Crystal record: BeCd6Se7 (R3)

BeCd6Se7 was derived from BeHg6Te7 (R3; itself made from HgTe by substitution) by replacing Hg by Cd, then replacing Te by Se.

Structure relaxed by r2SCAN in the program VASP. Also run on that structure: G0W0@r2SCAN (VASP). Relaxed separately: PBEsol (GPAW).

Computing times, on virtual CPUs of a shared Intel Xeon server
Method | k-points | One run
r2SCAN (VASP) | 3×3×3 | not given
PBEsol (GPAW) | 3×3×3 | 2.2 min on 2 CPUs
GLLB-SC (GPAW) | 3×3×3 | 1.7 min on 2 CPUs
DD-r2SCANH (VASP) | 2×2×2 | not given
HSE06 (VASP) | 2×2×2 | not given
G0W0@r2SCAN (VASP) | 2×2×2 | not given
One run is the wall time to compute the 14-atom cell from scratch, at fixed geometry with those k-points, plus any analysis of its bands, orbitals and charges, which differs between methods. One run of DD-r2SCANH (VASP) leaves out the run for its permittivity. Semilocal runs correct the energies, forces and stresses of HSE06 (VASP) for a coarse k-mesh, and a single run's time leaves them out.

The G0W0@r2SCAN gap is rough, as its basis and k-mesh aren't fully converged.

The crystal is trigonal (R3). Its primitive cell in extended XYZ format, in Å:
14
Lattice="5.5939 3.2296 3.4629 -5.5939 3.2296 3.4629 0 -6.4592 3.4629" pbc="T T T"
Be 0 0 5.913
Se 3.226 2.702 3.394
Se -3.953 1.443 3.394
Se 0 0 3.648
Se -1.364 1.662 6.651
Se 2.122 0.35 6.651
Se 0.727 -4.145 3.394
Se -0.758 -2.013 6.651
Cd -2.389 -0.523 2.581
Cd 1.647 -1.808 2.581
Cd 3.938 -1.427 5.83
Cd -3.205 -2.697 5.83
Cd 0.742 2.33 2.581
Cd -0.733 4.124 5.83

Be has 4 Se at 2.26 to 2.27 Å; Cd has 4 Se at 2.64 to 2.67 Å.

Property | r2SCAN | G0W0@r2SCAN | PBEsol
Band gap (eV) | 1.33 | 1.87 | 0.80
Formation energy (eV/atom) | −0.761 | n/a | −0.584
Volume per atom (Å³) | 26.81 | n/a | 26.03
Bulk modulus (GPa) | 55 | n/a | 56
Harmonic-mean electron mass (m_e) | 0.115 | n/a | 0.078
Harmonic-mean hole mass (m_e) | 0.28 | n/a | 0.20

In r2SCAN the gap is direct; the valence edge is mainly Se p; the conduction edge is mainly Cd s and Se s.

At 0 K, PBEsol finds no imaginary vibration at the zone centre.